Relaxed structures: InGaZnO4

In InGaZnO4, every In atom was replaced by Al or Sc. Each began in the structure of InGaZnO4, and the atoms and the lattice relaxed within its symmetry.

ScGaZnO4 (R3m), held on the lattice of InGaZnO4, relaxed in PBEsol (VASP):
{"group": "R3m", "cell": {"a": 3.318, "c": 25.8}, "sites": [["Ga", "3a", 0, 0, 0.214], ["O", "3a", 0, 0, 0.1367], ["O", "3a", 0, 0, 0.2909], ["O", "3a", 0, 0, 0.702], ["O", "3a", 0, 0, 0.8816], ["Sc", "3a", 0, 0, 0.9958], ["Zn", "3a", 0, 0, 0.7789]]}
